Relaxed structures: SrPtZn

Films of SrPtZn with (11-20) faces were cut to different thicknesses. Each has the bulk's composition, and bare surfaces. The in-plane lattice was held at the bulk's, and all atoms relaxed.

The (11-20) surface of SrPtZn (P-6m2), 4.3 Å film, relaxed in r2SCAN:
6
Lattice="4.3183 0 0 0 7.5359 0 0 0 15.1609" pbc="T T F"
Zn 2.159 6.907 6.016
Sr 0 3.141 6.566
Pt 2.159 1.256 7.579
Pt 2.159 5.024 7.581
Sr 0 6.909 8.595
Zn 2.159 3.139 9.145

The (11-20) surface of SrPtZn (P-6m2), 4.3 Å film, relaxed in PBEsol:
6
Lattice="4.2157 0 0 0 7.5104 0 0 0 15.1609" pbc="T T F"
Zn 2.108 6.86 6.018
Sr 0 3.153 6.558
Pt 2.108 1.253 7.549
Pt 2.108 5.008 7.612
Sr 0 6.908 8.603
Zn 2.108 3.104 9.143

The (11-20) surface of SrPtZn (P-6m2), 4.3 Å film, relaxed in r2SCAN+rVV10:
6
Lattice="4.2693 0 0 0 7.5117 0 0 0 15.1609" pbc="T T F"
Zn 2.135 6.884 6.017
Sr 0 3.131 6.541
Pt 2.135 1.252 7.579
Pt 2.135 5.008 7.582
Sr 0 6.887 8.62
Zn 2.135 3.129 9.143

The (11-20) surface of SrPtZn (P-6m2), 6.5 Å film, relaxed in r2SCAN:
9
Lattice="4.3183 0 0 0 7.5359 0 0 0 17.3218" pbc="T T F"
Sr 0 3.618 6.523
Zn 2.159 6.35 6.544
Pt 2.159 1.278 6.608
Sr 0 0.071 8.661
Zn 2.159 2.552 8.661
Pt 2.159 5.03 8.661
Pt 2.159 1.278 10.714
Sr 0 3.618 10.798
Zn 2.159 6.35 10.778

The (11-20) surface of SrPtZn (P-6m2), 6.5 Å film, relaxed in PBEsol:
9
Lattice="4.2157 0 0 0 7.5104 0 0 0 17.3218" pbc="T T F"
Sr 0 3.605 6.545
Zn 2.108 6.329 6.545
Pt 2.108 1.276 6.605
Sr 0 0.077 8.661
Zn 2.108 2.537 8.661
Pt 2.108 5.008 8.661
Pt 2.108 1.276 10.717
Sr 0 3.605 10.777
Zn 2.108 6.329 10.777

The (11-20) surface of SrPtZn (P-6m2), 6.5 Å film, relaxed in r2SCAN+rVV10:
9
Lattice="4.2693 0 0 0 7.5117 0 0 0 17.3218" pbc="T T F"
Sr 0 3.608 6.517
Zn 2.135 6.325 6.538
Pt 2.135 1.273 6.612
Sr 0 0.069 8.661
Zn 2.135 2.547 8.661
Pt 2.135 5.019 8.661
Pt 2.135 1.273 10.71
Sr 0 3.608 10.805
Zn 2.135 6.325 10.784

The (11-20) surface of SrPtZn (P-6m2), 8.6 Å film, relaxed in r2SCAN:
12
Lattice="4.3183 0 0 0 7.5359 0 0 0 19.4827" pbc="T T F"
Zn 2.159 6.396 6.407
Sr 0 3.6 6.565
Pt 2.159 1.324 6.711
Pt 2.159 4.986 8.466
Sr 0 0.03 8.569
Zn 2.159 2.503 8.871
Zn 2.159 6.271 10.612
Sr 0 3.798 10.914
Pt 2.159 1.218 11.016
Pt 2.159 5.092 12.772
Sr 0 7.368 12.918
Zn 2.159 2.628 13.075

The (11-20) surface of SrPtZn (P-6m2), 8.6 Å film, relaxed in PBEsol:
12
Lattice="4.2157 0 0 0 7.5104 0 0 0 19.4827" pbc="T T F"
Zn 2.108 6.38 6.405
Sr 0 3.583 6.579
Pt 2.108 1.325 6.719
Pt 2.108 4.966 8.46
Sr 0 0.029 8.574
Zn 2.108 2.492 8.88
Zn 2.108 6.247 10.602
Sr 0 3.785 10.909
Pt 2.108 1.211 11.023
Pt 2.108 5.08 12.764
Sr 0 7.338 12.904
Zn 2.108 2.625 13.078

The (11-20) surface of SrPtZn (P-6m2), 8.6 Å film, relaxed in r2SCAN+rVV10:
12
Lattice="4.2693 0 0 0 7.5117 0 0 0 19.4827" pbc="T T F"
Zn 2.135 6.372 6.403
Sr 0 3.588 6.553
Pt 2.135 1.317 6.714
Pt 2.135 4.976 8.471
Sr 0 0.029 8.577
Zn 2.135 2.497 8.867
Zn 2.135 6.253 10.616
Sr 0 3.785 10.906
Pt 2.135 1.22 11.012
Pt 2.135 5.073 12.768
Sr 0 7.344 12.93
Zn 2.135 2.616 13.08

The (11-20) surface of SrPtZn (P-6m2), 10.8 Å film, relaxed in r2SCAN:
15
Lattice="4.3183 0 0 0 7.5359 0 0 0 21.6436" pbc="T T F"
Zn 2.159 6.393 6.457
Sr 0 3.607 6.571
Pt 2.159 1.314 6.683
Sr 0 0.019 8.61
Pt 2.159 5.04 8.555
Zn 2.159 2.554 8.778
Pt 2.159 1.144 10.822
Sr 0 3.792 10.822
Zn 2.159 6.192 10.822
Zn 2.159 2.554 12.865
Sr 0 0.019 13.034
Pt 2.159 5.04 13.089
Pt 2.159 1.314 14.96
Sr 0 3.607 15.073
Zn 2.159 6.393 15.187

The (11-20) surface of SrPtZn (P-6m2), 10.8 Å film, relaxed in PBEsol:
15
Lattice="4.2157 0 0 0 7.5104 0 0 0 21.6436" pbc="T T F"
Zn 2.108 6.374 6.46
Sr 0 3.597 6.594
Pt 2.108 1.315 6.688
Sr 0 0.021 8.616
Pt 2.108 5.023 8.558
Zn 2.108 2.542 8.786
Pt 2.108 1.138 10.822
Sr 0 3.772 10.822
Zn 2.108 6.165 10.822
Zn 2.108 2.542 12.857
Sr 0 0.021 13.028
Pt 2.108 5.023 13.085
Pt 2.108 1.315 14.955
Sr 0 3.597 15.049
Zn 2.108 6.374 15.184

The (11-20) surface of SrPtZn (P-6m2), 10.8 Å film, relaxed in r2SCAN+rVV10:
15
Lattice="4.2693 0 0 0 7.5117 0 0 0 21.6436" pbc="T T F"
Zn 2.135 6.366 6.455
Sr 0 3.596 6.566
Pt 2.135 1.306 6.692
Sr 0 0.018 8.616
Pt 2.135 5.029 8.561
Zn 2.135 2.547 8.78
Pt 2.135 1.146 10.822
Sr 0 3.781 10.822
Zn 2.135 6.175 10.822
Zn 2.135 2.547 12.863
Sr 0 0.018 13.027
Pt 2.135 5.029 13.082
Pt 2.135 1.306 14.951
Sr 0 3.596 15.078
Zn 2.135 6.366 15.189
